Computed properties of NbCrWMoN4 (Pm)

This crystal was built from V2WMoN4 (Pmm2; itself made from WN by substitution) by replacing V by Cr, then making a 2 + 2 superlattice of Cr and Nb (010) planes (on the ordered crystal's own axes).

Method
The geometry is from PBEsol (VASP, 520 eV cutoff) under symmetry constraints. Values from the machine-learned potential MACE-MPA-0 follow a separate relaxation.

Computing times, on virtual CPUs of a shared server
Method | k-points | Work | Runs | Total CPU time
PBEsol (VASP) | 10×6×3 to 12×7×6 | 4 cells of 8 to 16 atoms, relaxed | 40 | 25 h
r2SCAN+rVV10 (VASP) | 10×6×3 to 12×7×6 | 4 cells of 8 to 16 atoms, fixed geometry | 13 | 4.7 h
MACE-MPA-0 | n/a | 4 cells of 8 to 16 atoms, relaxed, some with phonons and elastic constants | 260 | 5.1 min
This crystal was computed as one of a series. A total includes any relaxation, mostly from another method's geometry, and further runs for band edges, spin states, other properties or references, whose cells and meshes can differ.

Bulk NbCrWMoN4 (2 + 2 superlattice) was computed with parallel spins. At its relaxed geometry under PBEsol, one antiparallel start ends about 50 meV per magnetic atom higher, and no other order was tried.

Structure
The crystal is monoclinic, Pm (No. 6), with a = 4.914 Å, b = 2.851 Å, c = 11.114 Å, β = 90.0°. Its sites are N 1b (0.836, 1/2, 0.3819), 1b (0.831, 1/2, 0.8695), 1b (0.833, 1/2, 0.1255), 1b (0.823, 1/2, 0.6269), 1a (0.333, 0, 0.3822), 1a (0.340, 0, 0.8708), 1a (0.338, 0, 0.1226), 1a (0.322, 0, 0.6203); Nb 1a (0.002, 0, 0.9968), 1b (0.502, 1/2, 0.2531); Cr 1a (0.001, 0, 0.4998), 1b (0.509, 1/2, 0.7508); Mo 1a (0.999, 0, 0.2547), 1a (0.996, 0, 0.7433); W 1b (0.502, 1/2, 0.9953), 1b (0.498, 1/2, 0.5064).

Stability
At 0 K, MACE-MPA-0 finds no imaginary vibration in a supercell of 64 atoms.

Properties
Property | PBEsol | MACE-MPA-0
Formation energy (eV/atom) | −0.739 | −0.509
Spin moment per atom (μB) | 0.14 | n/a
Volume per atom (Å³) | 9.73 | 9.83
Bulk modulus (GPa) | n/a | 344

It has no band gap in PBEsol.